Relaxed structures: GaAlBSb3

In GaAlBSb3, a fraction x of the Ga atoms was replaced by In. Every composition used one cell of 12 atoms with 2 of these sites, and the atoms and the lattice relaxed.

GaAlBSb3 (Cm), relaxed in r2SCAN:
{"group": "Cm", "cell": {"a": 7.161, "b": 12.41, "c": 7.211, "beta": 109.4}, "sites": [["Al", "2a", 0.0007, 0, 0.0004], ["Al", "2a", 0.0009, 0.5, 0.5015], ["B", "4b", 0.0028, 0.3339, 0.0012], ["Ga", "4b", 0.4982, 0.3266, 0.5016], ["Sb", "2a", 0.1002, 0.5, 0.8923], ["Sb", "2a", 0.1214, 0, 0.3834], ["Sb", "4b", 0.1144, 0.3344, 0.3415], ["Sb", "4b", 0.1479, 0.1852, 0.8918]]}

GaAlBSb3 (Cm), relaxed in PBEsol:
{"group": "Cm", "cell": {"a": 7.12, "b": 12.341, "c": 7.184, "beta": 109.41}, "sites": [["Al", "2a", 0.0008, 0, 0.9994], ["Al", "2a", 0.002, 0.5, 0.5026], ["B", "4b", 0.0027, 0.334, 0.0007], ["Ga", "4b", 0.498, 0.3262, 0.5025], ["Sb", "2a", 0.0987, 0.5, 0.8935], ["Sb", "2a", 0.1211, 0, 0.3836], ["Sb", "4b", 0.1136, 0.3344, 0.3397], ["Sb", "4b", 0.1494, 0.1863, 0.8926]]}

GaAlBSb3 (Cm), relaxed in r2SCAN+D3(BJ):
{"group": "Cm", "cell": {"a": 7.126, "b": 12.349, "c": 7.178, "beta": 109.41}, "sites": [["Al", "2a", 0.4988, 0, 0.4981], ["Al", "2a", 0.4992, 0.5, 0.0002], ["B", "4b", 0.4972, 0.1661, 0.9989], ["Ga", "4b", 0.0018, 0.1734, 0.498], ["Sb", "2a", 0.3787, 0.5, 0.6167], ["Sb", "2a", 0.3997, 0, 0.1076], ["Sb", "4b", 0.3521, 0.3148, 0.1083], ["Sb", "4b", 0.3857, 0.1656, 0.6585]]}

InGaAl2B2Sb6 (P1), relaxed in PBEsol:
12
Lattice="6.8927 -2.0827 0.0121 4.3938 2.0766 5.3107 -2.5188 -4.2381 5.3501" pbc="T T T"
Al 6.891 -2.08 0.018
Sb 1.446 0.161 2.36
Ga 0.754 -2.119 3.583
Sb 5.093 -0.053 3.751
Sb 5.128 -4.193 4.063
Al 4.385 -2.101 5.33
Sb 8.548 0.24 5.637
Sb 1.863 -2.414 5.883
B 1.232 -4.229 7.124
In 8.105 -2.107 7.051
Sb 5.466 -2.329 7.685
B 4.95 -4.219 8.889

InGaAl2B2Sb6 (P1), relaxed in r2SCAN+D3(BJ):
12
Lattice="6.9012 -2.0869 0.0116 4.3987 2.0805 5.3162 -2.5184 -4.234 5.3483" pbc="T T T"
Sb 1.439 0.151 2.352
Ga 0.748 -2.119 3.585
Sb 5.094 -0.051 3.77
Sb 5.134 -4.192 4.065
Al 4.391 -2.107 5.333
Al 4.384 -6.316 5.363
Sb 8.574 0.232 5.643
Sb 1.87 -2.401 5.877
B 1.239 -4.225 7.12
In 8.117 -2.107 7.058
Sb 5.476 -2.314 7.683
B 4.961 -4.211 8.891

InAlBSb3 (Cm), relaxed in r2SCAN:
{"group": "Cm", "cell": {"a": 7.298, "b": 12.701, "c": 7.408, "beta": 108.59}, "sites": [["Al", "2a", 0.0002, 0.5, 0.5001], ["Al", "2a", 0.4981, 0.5, 0.9979], ["B", "4b", 0.4962, 0.1639, 0.9979], ["In", "4b", 0.0026, 0.175, 0.4936], ["Sb", "2a", 0.3701, 0.5, 0.6263], ["Sb", "2a", 0.3994, 0, 0.1131], ["Sb", "4b", 0.3465, 0.3141, 0.0948], ["Sb", "4b", 0.3957, 0.1577, 0.6701]]}

InAlBSb3 (Cm), relaxed in PBEsol:
{"group": "Cm", "cell": {"a": 7.242, "b": 12.612, "c": 7.375, "beta": 108.57}, "sites": [["Al", "2a", 0.0006, 0.5, 0.5019], ["Al", "2a", 0.002, 0, 0.0003], ["B", "4b", 0.0041, 0.3362, 0.0011], ["In", "4b", 0.4969, 0.3246, 0.5077], ["Sb", "2a", 0.0994, 0.5, 0.8884], ["Sb", "2a", 0.1288, 0, 0.3733], ["Sb", "4b", 0.103, 0.3424, 0.328], ["Sb", "4b", 0.1556, 0.187, 0.9062]]}

InAlBSb3 (Cm), relaxed in r2SCAN+D3(BJ):
{"group": "Cm", "cell": {"a": 7.257, "b": 12.63, "c": 7.375, "beta": 108.56}, "sites": [["Al", "2a", 0.002, 0, 0.0016], ["Al", "2a", 0.5, 0, 0.5005], ["B", "4b", 0.0039, 0.3361, 0.0018], ["In", "4b", 0.4971, 0.3249, 0.5071], ["Sb", "2a", 0.1009, 0.5, 0.8868], ["Sb", "2a", 0.1296, 0, 0.3734], ["Sb", "4b", 0.104, 0.3424, 0.3297], ["Sb", "4b", 0.1538, 0.1859, 0.9053]]}
